Relaxed structures: LaY3In2

Films of LaY3In2 with (110) faces were cut to different thicknesses. Each has the bulk's composition, and bare surfaces. Indices refer to the conventional cell of the ordered crystal (Pmc21). On the hexagonal axes of the simpler crystal in which Y and La aren't told apart, (110) is of the type {10-10}. The in-plane lattice was held at the bulk's, and all atoms relaxed.

The (110) surface of LaY3In2 (Pmc21), 4.7 Å film, relaxed in PBEsol:
12
Lattice="6.6621 0 0 0 10.8447 0 0 0 16.1754" pbc="T T F"
Y 1.505 5.5 6.417
Y 1.501 10.7 6.417
In 4.758 5.518 6.765
In 4.756 10.683 6.765
La 6.279 2.679 7.775
Y 6.334 8.099 7.899
Y 3.003 8.101 8.276
La 2.948 2.676 8.4
In 1.425 5.517 9.41
In 1.427 10.681 9.411
Y 4.832 5.499 9.758
Y 4.836 10.7 9.759

The (110) surface of LaY3In2 (Pmc21), 9.3 Å film, relaxed in PBEsol:
24
Lattice="6.6621 0 0 0 10.8447 0 0 0 20.8491" pbc="T T F"
Y 1.412 5.571 6.637
Y 1.414 10.599 6.592
In 4.744 10.586 6.65
In 4.744 5.56 6.794
La 3.196 2.671 7.752
La 6.292 2.67 7.752
Y 3.123 8.092 8.215
Y 6.365 8.094 8.215
Y 4.743 0.002 9.623
In 1.413 5.412 9.678
In 1.412 10.732 9.663
Y 4.745 5.357 9.828
Y 1.414 2.675 11.021
In 4.744 2.62 11.172
Y 1.412 8.031 11.226
In 4.743 8.146 11.186
Y 3.034 10.783 12.635
Y 6.454 10.785 12.634
La 2.961 5.363 13.097
La 6.527 5.361 13.098
In 1.413 2.472 14.056
Y 4.743 2.462 14.212
In 1.413 8.291 14.199
Y 4.745 8.278 14.257

The (110) surface of LaY3In2 (Pmc21), 14.0 Å film, relaxed in PBEsol:
36
Lattice="6.6621 0 0 0 10.8447 0 0 0 25.5229" pbc="T T F"
Y 1.355 5.592 6.513
In 4.738 5.537 6.701
Y 1.509 10.515 6.695
In 4.786 10.536 6.687
La 6.337 2.577 7.745
La 3.143 2.73 7.776
Y 3.127 7.937 8.253
Y 6.371 8.061 8.263
In 1.434 5.373 9.602
Y 4.815 5.25 9.716
In 1.36 10.715 9.746
Y 4.648 10.789 9.653
Y 1.39 2.635 11.075
In 4.736 2.546 11.2
Y 1.437 8.048 11.256
In 4.747 8.117 11.251
La 3.076 5.319 12.716
Y 6.393 10.743 12.704
La 6.408 5.391 12.807
Y 3.062 10.811 12.818
In 1.416 2.593 14.272
Y 4.768 2.662 14.267
In 1.405 8.164 14.323
Y 4.721 8.075 14.447
Y 1.484 5.46 15.806
In 4.691 10.84 15.776
In 4.765 5.337 15.921
Y 1.317 10.766 15.87
Y 3.04 2.649 17.26
Y 6.458 2.773 17.27
La 6.475 7.98 17.747
La 3.006 8.133 17.778
In 1.455 0.174 18.836
Y 4.84 0.195 18.828
In 1.407 5.173 18.822
Y 4.686 5.118 19.01
